Computed properties of Mo2RuAl3 (P63/mmc)

This crystal was modelled from Nb2RuAl3 (P63/mmc) by replacing Nb by Mo.

r2SCAN: meta-GGA DFT (our DFT code), gave the structure
PBEsol: plane-wave DFT (our DFT code), relaxed for itself

Computing times, on virtual CPUs of a shared Intel Xeon server
Method | k-points | One run
r2SCAN (our DFT code) | 8×8×4 | 76 s on 1 CPU
PBEsol (our DFT code) | 8×8×4 | 49 s on 1 CPU
MS1 (VASP) | 8×8×4 | not given
revTPSS (VASP) | 8×8×4 | not given
HSE06 (our DFT code) | 8×8×4 | 83 s on 6 CPUs
HSE12s+SOC (our DFT code) | 8×8×4 | 6.8 min on 16 CPUs
PBEsol+DMFT (w2dynamics) | 8×8×4 | not given
One run is the wall time to compute the 12-atom cell from scratch, at fixed geometry with those k-points, plus any analysis of its bands, orbitals and charges, which differs between methods. DMFT's k-points and times are for primitive cells, which can have fewer atoms, and one run covers its bands and all the iterations of its loop.

The resistivity is only the part that phonons cause in a perfect, ordered crystal, by the Boltzmann equation with harmonic phonons and no thermal expansion. In tests, half of 74 compounds measured 1.1 to 2 times r2SCAN's value, or 1.2 to 2.1 times PBEsol's, in part from their defects. A quarter measured more, carbides often several times as much, and a few about a third less than was computed. The mean over directions is the inverse of the mean conductivity, and is near a polycrystal's value.

The crystal is hexagonal (P63/mmc). Its primitive cell in POSCAR format:
Mo2RuAl3
1.0
5.1095 0 0
-2.5547 4.4249 0
0 0 7.6694
Al Mo Ru
6 4 2
Direct
0.8296 0.6592 0.25
0.1704 0.3408 0.75
0.1704 0.8296 0.75
0.8296 0.1704 0.25
0.3408 0.1704 0.25
0.6592 0.8296 0.75
0.3333 0.6667 0.0759
0.6667 0.3333 0.9241
0.6667 0.3333 0.5759
0.3333 0.6667 0.4241
0 0 0
0 0 0.5

Method | Formation energy (eV/atom) | Volume per atom (Å³) | Resistivity from phonons at 300 K (mean over directions), in μΩ cm | Bulk modulus (GPa)
r2SCAN | −0.348 | 14.45 | 43.1 | n/a
PBEsol | −0.284 | 14.30 | 41.4 | 194

It has no band gap in r2SCAN, and the states at the Fermi level are mainly Mo d and Ru d. It has none in HSE06 or HSE12s+SOC either. Dynamical mean-field theory (PBEsol+DMFT in w2dynamics; U = 3.2 eV and J = 0.53 eV on Mo d; U = 4.7 eV and J = 0.62 eV on Ru d) describes the paramagnet at 600 K. Such results depend on U and J. The paramagnet is a Fermi liquid. It has a mass enhancement of 1.1 and no large unscreened d moment.

At 0 K, r2SCAN finds no imaginary vibration in a supercell of 96 atoms.